Relaxed structures: Ti2PtPdGa2

In Ti2PtPdGa2, every Pt atom was replaced by Cu, Rh or Ag. Each began in the structure of Ti2PtPdGa2, and the atoms and the lattice relaxed within its symmetry.

Ti2PtPdGa2 (P-6m2), relaxed in vdW-DF3-opt1 (Quantum ESPRESSO):
{"group": "P-6m2", "cell": {"a": 4.378, "c": 5.402}, "sites": [["Ga", "1b", 0, 0, 0.5], ["Ga", "1c", "1/3", "2/3", 0], ["Pd", "1a", 0, 0, 0], ["Pt", "1d", "1/3", "2/3", 0.5], ["Ti", "2i", "2/3", "1/3", 0.251]]}

Ti2PtPdGa2 (P-6m2), relaxed in TM (VASP):
{"group": "P-6m2", "cell": {"a": 4.376, "c": 5.444}, "sites": [["Ga", "1b", 0, 0, 0.5], ["Ga", "1c", "1/3", "2/3", 0], ["Pd", "1a", 0, 0, 0], ["Pt", "1d", "1/3", "2/3", 0.5], ["Ti", "2i", "2/3", "1/3", 0.2512]]}

Ti2CuPdGa2 (P-6m2), relaxed in PBEsol (our DFT code):
{"group": "P-6m2", "cell": {"a": 4.292, "c": 5.439}, "sites": [["Cu", "1d", "1/3", "2/3", 0.5], ["Ga", "1b", 0, 0, 0.5], ["Ga", "1c", "1/3", "2/3", 0], ["Pd", "1a", 0, 0, 0], ["Ti", "2i", "2/3", "1/3", 0.2499]]}

Ti2CuPdGa2 (P-6m2), relaxed in vdW-DF3-opt1 (Quantum ESPRESSO):
{"group": "P-6m2", "cell": {"a": 4.296, "c": 5.446}, "sites": [["Cu", "1d", "1/3", "2/3", 0.5], ["Ga", "1b", 0, 0, 0.5], ["Ga", "1c", "1/3", "2/3", 0], ["Pd", "1a", 0, 0, 0], ["Ti", "2i", "2/3", "1/3", 0.2502]]}

Ti2CuPdGa2 (P-6m2), relaxed in SCAN (VASP):
{"group": "P-6m2", "cell": {"a": 4.275, "c": 5.526}, "sites": [["Cu", "1d", "1/3", "2/3", 0.5], ["Ga", "1b", 0, 0, 0.5], ["Ga", "1c", "1/3", "2/3", 0], ["Pd", "1a", 0, 0, 0], ["Ti", "2i", "2/3", "1/3", 0.2499]]}

Ti2CuPdGa2 (P-6m2), relaxed in TM (VASP):
{"group": "P-6m2", "cell": {"a": 4.296, "c": 5.488}, "sites": [["Cu", "1d", "1/3", "2/3", 0.5], ["Ga", "1b", 0, 0, 0.5], ["Ga", "1c", "1/3", "2/3", 0], ["Pd", "1a", 0, 0, 0], ["Ti", "2i", "2/3", "1/3", 0.2499]]}

Ti2RhPdGa2 (P-6m2), relaxed in vdW-DF3-opt1 (Quantum ESPRESSO):
{"group": "P-6m2", "cell": {"a": 4.396, "c": 5.211}, "sites": [["Ga", "1b", 0, 0, 0.5], ["Ga", "1c", "1/3", "2/3", 0], ["Pd", "1a", 0, 0, 0], ["Rh", "1d", "1/3", "2/3", 0.5], ["Ti", "2i", "2/3", "1/3", 0.2589]]}

Ti2RhPdGa2 (P-6m2), relaxed in SCAN (VASP):
{"group": "P-6m2", "cell": {"a": 4.38, "c": 5.243}, "sites": [["Ga", "1b", 0, 0, 0.5], ["Ga", "1c", "1/3", "2/3", 0], ["Pd", "1a", 0, 0, 0], ["Rh", "1d", "1/3", "2/3", 0.5], ["Ti", "2i", "2/3", "1/3", 0.259]]}

Ti2RhPdGa2 (P-6m2), relaxed in TM (VASP):
{"group": "P-6m2", "cell": {"a": 4.4, "c": 5.242}, "sites": [["Ga", "1b", 0, 0, 0.5], ["Ga", "1c", "1/3", "2/3", 0], ["Pd", "1a", 0, 0, 0], ["Rh", "1d", "1/3", "2/3", 0.5], ["Ti", "2i", "2/3", "1/3", 0.258]]}

Ti2AgPdGa2 (P-6m2), relaxed in PBEsol (our DFT code):
{"group": "P-6m2", "cell": {"a": 4.393, "c": 5.503}, "sites": [["Ag", "1d", "1/3", "2/3", 0.5], ["Ga", "1b", 0, 0, 0.5], ["Ga", "1c", "1/3", "2/3", 0], ["Pd", "1a", 0, 0, 0], ["Ti", "2i", "2/3", "1/3", 0.2432]]}

Ti2AgPdGa2 (P-6m2), relaxed in vdW-DF3-opt1 (Quantum ESPRESSO):
{"group": "P-6m2", "cell": {"a": 4.401, "c": 5.517}, "sites": [["Ag", "1d", "1/3", "2/3", 0.5], ["Ga", "1b", 0, 0, 0.5], ["Ga", "1c", "1/3", "2/3", 0], ["Pd", "1a", 0, 0, 0], ["Ti", "2i", "2/3", "1/3", 0.2431]]}

Ti2AgPdGa2 (P-6m2), relaxed in SCAN (VASP):
{"group": "P-6m2", "cell": {"a": 4.384, "c": 5.567}, "sites": [["Ag", "1d", "1/3", "2/3", 0.5], ["Ga", "1b", 0, 0, 0.5], ["Ga", "1c", "1/3", "2/3", 0], ["Pd", "1a", 0, 0, 0], ["Ti", "2i", "2/3", "1/3", 0.2437]]}

Ti2AgPdGa2 (P-6m2), relaxed in TM (VASP):
{"group": "P-6m2", "cell": {"a": 4.404, "c": 5.536}, "sites": [["Ag", "1d", "1/3", "2/3", 0.5], ["Ga", "1b", 0, 0, 0.5], ["Ga", "1c", "1/3", "2/3", 0], ["Pd", "1a", 0, 0, 0], ["Ti", "2i", "2/3", "1/3", 0.244]]}
